Relaxed structures: Sc2Se

Films of Sc2Se were cut with (10-10) or (10-11) faces. Each has the bulk's composition, and bare surfaces. The in-plane lattice was held at the bulk's, and all atoms relaxed.

The (10-10) surface of Sc2Se (P63/mmc), 9.2 Å film, relaxed in r2SCAN:
18
Lattice="3.5934 0 0 0 12.277 0 0 0 21.1447" pbc="T T F"
Se 1.797 3.069 6.538
Sc 0 1.207 6.843
Sc 0 4.932 6.843
Se 1.797 9.208 7.555
Sc 0 7.558 8.716
Sc 0 10.857 8.716
Sc 1.797 1.115 9.527
Sc 1.797 5.024 9.527
Se 0 3.069 10.173
Se 0 9.208 10.971
Sc 1.797 7.253 11.618
Sc 1.797 11.162 11.618
Sc 0 1.42 12.428
Sc 0 4.719 12.428
Se 1.797 3.069 13.589
Sc 0 7.345 14.302
Sc 0 11.07 14.302
Se 1.797 9.208 14.607

The (10-10) surface of Sc2Se (P63/mmc), 9.2 Å film, relaxed in PBEsol:
18
Lattice="3.526 0 0 0 12.2109 0 0 0 21.1447" pbc="T T F"
Sc 0 1.149 6.862
Sc 0 4.957 6.862
Se 1.763 3.053 7.079
Se 1.763 9.158 7.485
Sc 0 7.53 8.673
Sc 0 10.787 8.673
Sc 1.763 1.16 9.496
Sc 1.763 4.946 9.496
Se 0 3.053 10.35
Se 0 9.158 10.795
Sc 1.763 7.265 11.649
Sc 1.763 11.051 11.649
Sc 0 1.424 12.472
Sc 0 4.681 12.472
Se 1.763 3.053 13.66
Se 1.763 9.158 14.066
Sc 0 7.254 14.283
Sc 0 11.062 14.283

The (10-11) surface of Sc2Se (P63/mmc), 8.9 Å film, relaxed in r2SCAN:
18
Lattice="3.5934 0 0 -1.7967 12.6652 0 0 0 20.4074" pbc="T T F"
Se 1.797 9.766 6.463
Sc 0 5.406 6.846
Sc 0 11.556 7.313
Se 1.797 3.585 7.373
Sc 0 1.639 7.659
Sc 0 8.375 7.968
Sc 1.797 6.11 9.426
Se 0 10.426 9.729
Sc 1.797 12.48 10.104
Sc 1.797 2.423 10.303
Se 0 4.477 10.678
Sc 1.797 8.793 10.982
Sc 0 6.528 12.44
Sc 1.797 0.599 12.749
Se 1.797 11.318 13.034
Sc 0 3.347 13.095
Sc 0 9.497 13.562
Se 1.797 5.138 13.944

The (10-11) surface of Sc2Se (P63/mmc), 8.9 Å film, relaxed in PBEsol:
18
Lattice="3.526 0 0 -1.763 12.5869 0 0 0 20.4074" pbc="T T F"
Se 1.763 9.724 6.483
Sc 0 5.421 6.842
Sc 0 11.514 7.345
Se 1.763 3.637 7.556
Sc 0 1.654 7.701
Sc 0 8.344 7.972
Sc 1.763 6.046 9.399
Se 0 10.357 9.709
Sc 1.763 12.391 10.121
Sc 1.763 2.421 10.286
Se 0 4.454 10.698
Sc 1.763 8.765 11.008
Sc 0 6.467 12.435
Sc 1.763 0.57 12.707
Se 1.763 11.174 12.852
Sc 0 3.297 13.063
Sc 0 9.39 13.565
Se 1.763 5.088 13.924
